Crystal record: La4RuAu (Cmmm)

This crystal was derived from La4RuIr (Cmmm) by replacing Ir by Au.

r2SCAN: meta-GGA DFT (our DFT code), gave the structure
PBEsol: plane-wave DFT (our DFT code), relaxed for itself

Computing times, on virtual CPUs of a shared AMD EPYC server
Method | k-points | One run
r2SCAN (our DFT code) | 5×5×8 | 55 s on 1 CPU
PBEsol (our DFT code) | 5×5×8 | 36 s on 1 CPU
mBEEF (VASP) | 5×5×8 | not given
HSE06 (our DFT code) | 4×4×7 | 44 s on 4 CPUs
HSEsol (our DFT code) | 4×4×7 | 45 s on 4 CPUs
PBEsol+DMFT (w2dynamics) | 8×6×6 | not given
One run is the wall time to compute the 6-atom cell from scratch, at fixed geometry with those k-points, plus any analysis of its bands, orbitals and charges, which differs between methods. DMFT's k-points and times are for primitive cells, which can have fewer atoms, and one run covers its bands and all the iterations of its loop.

A machine-learned potential finds that this structure, once disturbed, distorts and gains at least 15 meV per atom. The plasma energy is the unscreened one, from the bands' slopes on the Fermi surface, which was sampled on a fine grid of its own, and not on the k-mesh. It is not the plasmon's energy, which is shifted by transitions between bands. Among metals that have been measured, Drude fits to optical data mostly come within 10% of such values for simple and noble metals. They are up to about 40% lower for transition metals and their compounds, and lower still for strongly correlated ones. The mean over directions is a root mean square. Spin-orbit coupling can matter with Au: in tests on metals with 5d elements, it lowered the plasma energy by 5% typically and 17% at most. The product ρλ of resistivity and mean free path follows from the Fermi surface alone, which was sampled on a fine grid of its own, and not on the k-mesh. It assumes one mean free path λ for all electrons, and gives neither ρ nor λ by itself. The smaller it is, the less resistivity a thin film's or wire's surfaces add. As a guide to real films it is rough: among metals that have been measured, fits to resistivity against thickness match it for some, and are larger for most, at times tenfold. The mean over directions is a harmonic one. Spin-orbit coupling can matter with Au: in tests on W and Pt, it raised ρλ by 10 to 25%.

The crystal is orthorhombic (Cmmm). Its primitive cell in JSON:
{"lattice_angstrom": [[4.9311, -4.9904, 0.0], [4.9311, 4.9904, 0.0], [0.0, 0.0, 4.3078]], "species": ["Ru", "La", "La", "La", "La", "Au"], "fractional": [[0.0, 0.0, 0.0], [0.2799, 0.2799, 0.0], [0.7201, 0.7201, 0.0], [0.8103, 0.1897, 0.5], [0.1897, 0.8103, 0.5], [0.5, 0.5, 0.5]]}

At 0 K, PBEsol finds it unstable, with imaginary vibration at the zone centre (down to 30i cm⁻¹).

Property | r2SCAN | PBEsol
Formation energy (eV/atom) | −0.373 | −0.244
Volume per atom (Å³) | 35.34 | 33.77
Drude plasma energy (mean over directions), in eV | 2.60 | 2.77
Resistivity times mean free path, ρλ (mean over directions), in 10⁻¹⁶ Ω m² | 23.2 | 20.8

It has no band gap in r2SCAN, and the states at the Fermi level are mainly La d. It has none in HSE06 or HSEsol either. PBEsol in the program GPAW has no result, as it didn't converge within the allowed steps. LDA in the program GPAW has no result, as it didn't converge within the allowed steps. Dynamical mean-field theory (PBEsol+DMFT in w2dynamics; U = 4.7 eV and J = 0.62 eV on Ru d; no 4f states) describes the paramagnet at 600 K. Such results depend on U and J. The paramagnet is a Fermi liquid. It has a mass enhancement of 1.0 and no large unscreened d moment.